Relaxed structures: ScGa2AlN4

Hydrostatic pressure was applied to ScGa2AlN4. The atoms and the lattice relaxed at each pressure.

ScGa2AlN4 (P-42m), at 4 GPa, relaxed in PBEsol (VASP):
{"group": "P-42m", "cell": {"a": 4.548, "c": 4.48}, "sites": [["Al", "1a", 0, 0, 0], ["Ga", "2f", 0, 0.5, 0.5], ["N", "4n", 0.2361, 0.2361, 0.7468], ["Sc", "1d", 0.5, 0.5, 0]]}

ScGa2AlN4 (P-42m), at 8 GPa, relaxed in PBEsol (VASP):
{"group": "P-42m", "cell": {"a": 4.52, "c": 4.447}, "sites": [["Al", "1a", 0, 0, 0], ["Ga", "2f", 0, 0.5, 0.5], ["N", "4n", 0.2359, 0.2359, 0.7466], ["Sc", "1d", 0.5, 0.5, 0]]}

ScGa2AlN4 (P-42m), at 12 GPa, relaxed in PBEsol (VASP):
{"group": "P-42m", "cell": {"a": 4.494, "c": 4.416}, "sites": [["Al", "1a", 0, 0, 0], ["Ga", "2f", 0, 0.5, 0.5], ["N", "4n", 0.2357, 0.2357, 0.7464], ["Sc", "1d", 0.5, 0.5, 0]]}

ScGa2AlN4 (P-42m), at 16 GPa, relaxed in PBEsol (VASP):
{"group": "P-42m", "cell": {"a": 4.47, "c": 4.386}, "sites": [["Al", "1a", 0, 0, 0], ["Ga", "2f", 0, 0.5, 0.5], ["N", "4n", 0.2356, 0.2356, 0.7463], ["Sc", "1d", 0.5, 0.5, 0]]}
